Relaxed structures: Mo4SSeTe6

One point defect at a time was put into Mo4SSeTe6: Te-on-Mo antisite (site 3 of 4); Se-on-Te antisite (site 3 of 6); Te vacancy (site 5 of 6). The perfect cell has 24 atoms. Its lattice was held, and the atoms relaxed.

Mo4SSeTe6 (Cm), relaxed in r2SCAN+rVV10:
{"group": "Cm", "cell": {"a": 28.335, "b": 3.463, "c": 5.998, "beta": 102.21}, "sites": [["Mo", "2a", 0.1278, 0.5, 0.2947], ["Mo", "2a", 0.128, 0, 0.794], ["Mo", "2a", 0.368, 0.5, 0.2067], ["Mo", "2a", 0.3681, 0, 0.6965], ["S", "2a", 0.3162, 0.5, 0.4833], ["Se", "2a", 0.3107, 0, 0.9774], ["Te", "2a", 0.062, 0, 0.3953], ["Te", "2a", 0.0622, 0.5, 0.8954], ["Te", "2a", 0.1938, 0.5, 0.0274], ["Te", "2a", 0.194, 0, 0.5265], ["Te", "2a", 0.4337, 0, 0.1], ["Te", "2a", 0.4355, 0.5, 0.6028]]}

Mo4SSeTe6 (Cm), relaxed in rVV10:
{"group": "Cm", "cell": {"a": 28.403, "b": 3.517, "c": 6.093, "beta": 102.37}, "sites": [["Mo", "2a", 0.128, 0.5, 0.295], ["Mo", "2a", 0.1281, 0, 0.794], ["Mo", "2a", 0.3677, 0.5, 0.207], ["Mo", "2a", 0.3679, 0, 0.6957], ["S", "2a", 0.3154, 0.5, 0.4825], ["Se", "2a", 0.3096, 0, 0.9763], ["Te", "2a", 0.0612, 0, 0.3944], ["Te", "2a", 0.0614, 0.5, 0.8946], ["Te", "2a", 0.1949, 0.5, 0.0286], ["Te", "2a", 0.1951, 0, 0.5275], ["Te", "2a", 0.4344, 0, 0.1007], ["Te", "2a", 0.4364, 0.5, 0.6038]]}

A neutral Te-on-Mo antisite (site 3 of 4) in Mo4SSeTe6 (Cm), 24-atom cell, relaxed in r2SCAN+rVV10:
24
Lattice="1.2367 3.4628 -5.8693 -1.2367 3.4628 5.8693 14.1674 -1.7314 -0.0765" pbc="T T T"
Mo 11.374 1.73 -4.684
Te 2.699 3.462 -3.451
S 9.59 1.745 -3.046
Te 5.875 3.461 -2.782
Te 12.83 1.731 -2.376
Mo 10.792 0.001 -1.821
Mo 10.798 3.463 -1.811
Mo 3.821 3.47 -0.936
Te 1.793 1.75 -0.531
Te 1.779 5.176 -0.529
Se 8.821 0.003 -0.158
Se 8.808 3.461 -0.165
Te 5.522 1.762 0.266
Te 5.529 5.166 0.273
Te 12.134 -0.021 0.538
Te 12.138 3.485 0.545
Mo 10.162 1.734 1.176
Mo 3.257 4.862 1.749
Mo 3.257 2.06 1.751
Te 0.852 3.462 1.888
S 8.364 1.719 2.81
Te 5.43 3.461 2.817
Te 11.582 1.733 3.494
Te 2.802 3.456 4.065

A neutral Te-on-Mo antisite (site 3 of 4) in Mo4SSeTe6 (Cm), 24-atom cell, relaxed in rVV10:
24
Lattice="1.2561 3.5173 -5.9616 -1.2561 3.5173 5.9616 14.2011 -1.7586 -0.1176" pbc="T T T"
Mo 11.403 1.758 -4.785
Te 2.702 3.515 -3.504
S 9.606 1.776 -3.12
Te 5.91 3.515 -2.827
Te 12.894 1.76 -2.445
Mo 10.82 0.002 -1.884
Mo 10.825 3.519 -1.873
Mo 3.829 3.521 -0.936
Te 1.759 1.774 -0.555
Te 1.75 5.26 -0.552
Se 8.817 0.005 -0.192
Se 8.802 3.515 -0.203
Te 5.575 1.782 0.264
Te 5.583 5.251 0.269
Te 12.175 -0.025 0.516
Te 12.179 3.545 0.523
Mo 10.176 1.763 1.167
Mo 3.264 2.105 1.752
Mo 3.264 4.925 1.752
Te 0.811 3.515 1.912
S 8.362 1.744 2.827
Te 5.478 3.515 2.849
Te 11.624 1.761 3.52
Te 2.804 3.509 4.113

A neutral Se-on-Te antisite (site 3 of 6) in Mo4SSeTe6 (Cm), 24-atom cell, relaxed in r2SCAN+rVV10:
24
Lattice="1.2367 3.4628 -5.8693 -1.2367 3.4628 5.8693 14.1674 -1.7314 -0.0765" pbc="T T T"
Mo 11.432 1.731 -4.708
Te 2.5 3.463 -3.559
S 9.633 1.731 -3.067
Te 6.069 3.463 -2.81
Te 12.858 1.731 -2.393
Mo 10.841 -0.03 -1.848
Mo 10.841 3.492 -1.848
Mo 3.869 3.464 -1.227
Te 1.881 1.727 -0.627
Te 1.881 5.199 -0.628
Se 8.868 0.006 -0.177
Se 8.869 3.456 -0.177
Te 5.449 1.733 0.13
Te 5.45 5.193 0.131
Te 12.192 0 0.526
Te 12.192 3.462 0.526
Mo 10.195 1.731 1.195
Mo 3.248 1.734 1.707
Mo 3.248 5.192 1.707
Te 1.257 3.463 2.314
S 8.349 1.731 2.784
Te 4.837 3.464 3.058
Se 11.412 1.731 3.432
Mo 2.638 3.463 4.641

A neutral Se-on-Te antisite (site 3 of 6) in Mo4SSeTe6 (Cm), 24-atom cell, relaxed in rVV10:
24
Lattice="1.2561 3.5173 -5.9616 -1.2561 3.5173 5.9616 14.2011 -1.7586 -0.1176" pbc="T T T"
Mo 11.466 1.758 -4.81
Te 2.49 3.518 -3.626
S 9.647 1.758 -3.144
Te 6.12 3.518 -2.865
Te 12.922 1.758 -2.46
Mo 10.868 -0.031 -1.91
Mo 10.868 3.546 -1.91
Mo 3.882 3.518 -1.256
Te 1.861 1.754 -0.648
Te 1.86 5.282 -0.648
Se 8.863 0.006 -0.211
Se 8.863 3.51 -0.211
Te 5.489 1.761 0.124
Te 5.491 5.275 0.124
Te 12.241 -0.001 0.503
Te 12.242 3.517 0.504
Mo 10.211 1.758 1.187
Mo 3.251 1.763 1.725
Mo 3.251 5.274 1.724
Te 1.225 3.518 2.34
S 8.344 1.758 2.799
Te 4.87 3.518 3.097
Se 11.456 1.758 3.458
Mo 2.633 3.518 4.703

A neutral Te vacancy (site 5 of 6) in Mo4SSeTe6 (Cm), 24-atom cell, relaxed in r2SCAN+rVV10:
23
Lattice="1.2367 3.4628 -5.8693 -1.2367 3.4628 5.8693 14.1674 -1.7314 -0.0765" pbc="T T T"
Mo 11.38 1.731 -4.701
Te 2.569 3.499 -3.546
S 9.573 1.73 -3.067
Te 6.095 3.463 -2.829
Te 12.806 1.733 -2.388
Mo 10.784 0 -1.822
Mo 10.781 3.462 -1.823
Mo 3.883 3.368 -1.193
Te 1.836 1.732 -0.656
Te 1.966 5.195 -0.668
Se 8.807 0.005 -0.164
Se 8.806 3.456 -0.164
Te 5.467 5.195 0.113
Te 12.142 -0.002 0.536
Te 12.144 3.463 0.535
Mo 10.15 1.731 1.173
Mo 3.298 1.732 1.583
Mo 3.286 5.195 1.696
Te 1.332 3.428 2.323
S 8.342 1.731 2.803
Te 4.858 3.465 3.041
Te 11.573 1.729 3.487
Mo 2.646 3.559 4.676

A neutral Te vacancy (site 5 of 6) in Mo4SSeTe6 (Cm), 24-atom cell, relaxed in rVV10:
23
Lattice="1.2561 3.5173 -5.9616 -1.2561 3.5173 5.9616 14.2011 -1.7586 -0.1176" pbc="T T T"
Mo 11.409 1.758 -4.802
Te 2.571 3.552 -3.613
S 9.581 1.758 -3.144
Te 6.154 3.518 -2.883
Te 12.864 1.761 -2.454
Mo 10.805 0 -1.884
Mo 10.801 3.517 -1.884
Mo 3.906 3.411 -1.217
Te 1.814 1.759 -0.678
Te 1.958 5.276 -0.685
Se 8.794 0.007 -0.197
Se 8.793 3.51 -0.196
Te 5.514 5.276 0.104
Te 12.185 -0.001 0.514
Te 12.187 3.518 0.513
Mo 10.159 1.759 1.164
Mo 3.316 1.759 1.589
Mo 3.3 5.276 1.714
Te 1.314 3.483 2.348
S 8.33 1.759 2.819
Te 4.898 3.517 3.079
Te 11.612 1.756 3.513
Mo 2.649 3.624 4.744
